Relaxed structures: Pt3Cu

In Pt3Cu, a fraction x of the Pt atoms was replaced by Pd. Every composition used one cell of 8 atoms with 6 of these sites, and the atoms and the lattice relaxed.

Pt3Cu (P4/mmm), relaxed in OFR2 (VASP):
{"group": "P4/mmm", "cell": {"a": 2.74, "c": 7.578}, "sites": [["Cu", "1a", 0, 0, 0], ["Pt", "1b", 0, 0, 0.5], ["Pt", "2h", 0.5, 0.5, 0.2352]]}

Pt3Cu (P4/mmm), relaxed in HISS (our DFT code):
{"group": "P4/mmm", "cell": {"a": 2.723, "c": 7.692}, "sites": [["Cu", "1a", 0, 0, 0], ["Pt", "1b", 0, 0, 0.5], ["Pt", "2h", 0.5, 0.5, 0.2383]]}

PdPt5Cu2 (I4/mmm), relaxed in PBEsol (our DFT code):
{"group": "I4/mmm", "cell": {"a": 3.869, "c": 15.036}, "sites": [["Cu", "4e", 0, 0, 0.2502], ["Pd", "2a", 0, 0, 0], ["Pt", "2b", 0, 0, 0.5], ["Pt", "8g", 0, 0.5, 0.1317]]}

PdPt5Cu2 (I4/mmm), relaxed in r2SCAN+SOC (our DFT code):
{"group": "I4/mmm", "cell": {"a": 3.884, "c": 15.189}, "sites": [["Cu", "4e", 0, 0, 0.2502], ["Pd", "2a", 0, 0, 0], ["Pt", "2b", 0, 0, 0.5], ["Pt", "8g", 0, 0.5, 0.132]]}

PdPt5Cu2 (I4/mmm), relaxed in HSE06 (our DFT code):
{"group": "I4/mmm", "cell": {"a": 3.868, "c": 15.299}, "sites": [["Cu", "4e", 0, 0, 0.2503], ["Pd", "2a", 0, 0, 0], ["Pt", "2b", 0, 0, 0.5], ["Pt", "8g", 0, 0.5, 0.1305]]}

Pd3Pt3Cu2 (Immm), relaxed in PBEsol (our DFT code):
{"group": "Immm", "cell": {"a": 3.831, "b": 3.893, "c": 14.951}, "sites": [["Cu", "4i", 0, 0, 0.2498], ["Pd", "2c", 0, 0, 0.5], ["Pd", "4j", 0, 0.5, 0.1336], ["Pt", "2a", 0, 0, 0], ["Pt", "4j", 0, 0.5, 0.3691]]}

Pd3Pt3Cu2 (Immm), relaxed in OFR2 (VASP):
{"group": "Immm", "cell": {"a": 3.832, "b": 3.898, "c": 15.002}, "sites": [["Cu", "4i", 0, 0, 0.2498], ["Pd", "2c", 0, 0, 0.5], ["Pd", "4j", 0, 0.5, 0.1338], ["Pt", "2a", 0, 0, 0], ["Pt", "4j", 0, 0.5, 0.3689]]}

Pd3Pt3Cu2 (Immm), relaxed in r2SCAN+SOC (our DFT code):
{"group": "Immm", "cell": {"a": 3.852, "b": 3.923, "c": 15.044}, "sites": [["Cu", "4i", 0, 0, 0.2499], ["Pd", "2c", 0, 0, 0.5], ["Pd", "4j", 0, 0.5, 0.134], ["Pt", "2a", 0, 0, 0], ["Pt", "4j", 0, 0.5, 0.3687]]}

Pd3Pt3Cu2 (Immm), relaxed in HSE06 (our DFT code):
{"group": "Immm", "cell": {"a": 3.78, "b": 3.949, "c": 15.264}, "sites": [["Cu", "4i", 0, 0, 0.2494], ["Pd", "2c", 0, 0, 0.5], ["Pd", "4j", 0, 0.5, 0.1337], ["Pt", "2a", 0, 0, 0], ["Pt", "4j", 0, 0.5, 0.3709]]}

Pd3Pt3Cu2 (Immm), relaxed in HISS (our DFT code):
{"group": "Immm", "cell": {"a": 3.76, "b": 3.945, "c": 15.293}, "sites": [["Cu", "4i", 0, 0, 0.2495], ["Pd", "2c", 0, 0, 0.5], ["Pd", "4j", 0, 0.5, 0.134], ["Pt", "2a", 0, 0, 0], ["Pt", "4j", 0, 0.5, 0.3714]]}

Pd5PtCu2 (I4/mmm), relaxed in PBEsol (our DFT code):
{"group": "I4/mmm", "cell": {"a": 3.853, "c": 14.893}, "sites": [["Cu", "4e", 0, 0, 0.2501], ["Pd", "2a", 0, 0, 0], ["Pd", "8g", 0, 0.5, 0.1326], ["Pt", "2b", 0, 0, 0.5]]}

Pd5PtCu2 (I4/mmm), relaxed in r2SCAN+SOC (our DFT code):
{"group": "I4/mmm", "cell": {"a": 3.885, "c": 14.972}, "sites": [["Cu", "4e", 0, 0, 0.25], ["Pd", "2a", 0, 0, 0], ["Pd", "8g", 0, 0.5, 0.1333], ["Pt", "2b", 0, 0, 0.5]]}

Pd5PtCu2 (I4/mmm), relaxed in HSE06 (our DFT code):
{"group": "I4/mmm", "cell": {"a": 3.868, "c": 15.213}, "sites": [["Cu", "4e", 0, 0, 0.25], ["Pd", "2a", 0, 0, 0], ["Pd", "8g", 0, 0.5, 0.1322], ["Pt", "2b", 0, 0, 0.5]]}

Pd3Cu (P4/mmm), relaxed in r2SCAN (our DFT code):
{"group": "P4/mmm", "cell": {"a": 2.734, "c": 7.543}, "sites": [["Cu", "1a", 0, 0, 0], ["Pd", "1b", 0, 0, 0.5], ["Pd", "2h", 0.5, 0.5, 0.2332]]}

Pd3Cu (P4/mmm), relaxed in PBEsol (our DFT code):
{"group": "P4/mmm", "cell": {"a": 2.718, "c": 7.464}, "sites": [["Cu", "1a", 0, 0, 0], ["Pd", "1b", 0, 0, 0.5], ["Pd", "2h", 0.5, 0.5, 0.2348]]}

Pd3Cu (P4/mmm), relaxed in OFR2 (VASP):
{"group": "P4/mmm", "cell": {"a": 2.72, "c": 7.491}, "sites": [["Cu", "1a", 0, 0, 0], ["Pd", "1b", 0, 0, 0.5], ["Pd", "2h", 0.5, 0.5, 0.2344]]}

Pd3Cu (P4/mmm), relaxed in r2SCAN+SOC (our DFT code):
{"group": "P4/mmm", "cell": {"a": 2.737, "c": 7.534}, "sites": [["Cu", "1a", 0, 0, 0], ["Pd", "1b", 0, 0, 0.5], ["Pd", "2h", 0.5, 0.5, 0.2332]]}

Pd3Cu (P4/mmm), relaxed in HSE06 (our DFT code):
{"group": "P4/mmm", "cell": {"a": 2.712, "c": 7.759}, "sites": [["Cu", "1a", 0, 0, 0], ["Pd", "1b", 0, 0, 0.5], ["Pd", "2h", 0.5, 0.5, 0.2341]]}

Pd3Cu (P4/mmm), relaxed in HISS (our DFT code):
{"group": "P4/mmm", "cell": {"a": 2.705, "c": 7.797}, "sites": [["Cu", "1a", 0, 0, 0], ["Pd", "1b", 0, 0, 0.5], ["Pd", "2h", 0.5, 0.5, 0.2338]]}
